Relaxed structures: PdNi3In2

Biaxial strain was applied to PdNi3In2 in the (0001) plane. Positive strain is tensile. The atoms and the rest of the lattice relaxed, so that the only stress is the imposed one.

PdNi3In2 (P-6m2), -0.5% biaxial strain in the (0001) plane, relaxed in PBEsol (GPAW):
{"group": "P-6m2", "cell": {"a": 5.019, "c": 4.32}, "sites": [["In", "1d", "1/3", "2/3", 0.5], ["In", "1e", "2/3", "1/3", 0], ["Ni", "3j", 0.1647, 0.3293, 0], ["Pd", "1b", 0, 0, 0.5]]}

PdNi3In2 (P-6m2), -1% biaxial strain in the (0001) plane, relaxed in PBEsol (GPAW):
{"group": "P-6m2", "cell": {"a": 4.994, "c": 4.334}, "sites": [["In", "1d", "1/3", "2/3", 0.5], ["In", "1e", "2/3", "1/3", 0], ["Ni", "3j", 0.1648, 0.3296, 0], ["Pd", "1b", 0, 0, 0.5]]}

PdNi3In2 (P-6m2), -1.5% biaxial strain in the (0001) plane, relaxed in PBEsol (GPAW):
{"group": "P-6m2", "cell": {"a": 4.969, "c": 4.349}, "sites": [["In", "1d", "1/3", "2/3", 0.5], ["In", "1e", "2/3", "1/3", 0], ["Ni", "3j", 0.1649, 0.3299, 0], ["Pd", "1b", 0, 0, 0.5]]}

PdNi3In2 (P-6m2), -1.5% biaxial strain in the (0001) plane, other dimensions held, relaxed in PBEsol (GPAW):
{"group": "P-6m2", "cell": {"a": 4.969, "c": 4.305}, "sites": [["In", "1d", "1/3", "2/3", 0.5], ["In", "1e", "2/3", "1/3", 0], ["Ni", "3j", 0.1648, 0.3297, 0], ["Pd", "1b", 0, 0, 0.5]]}
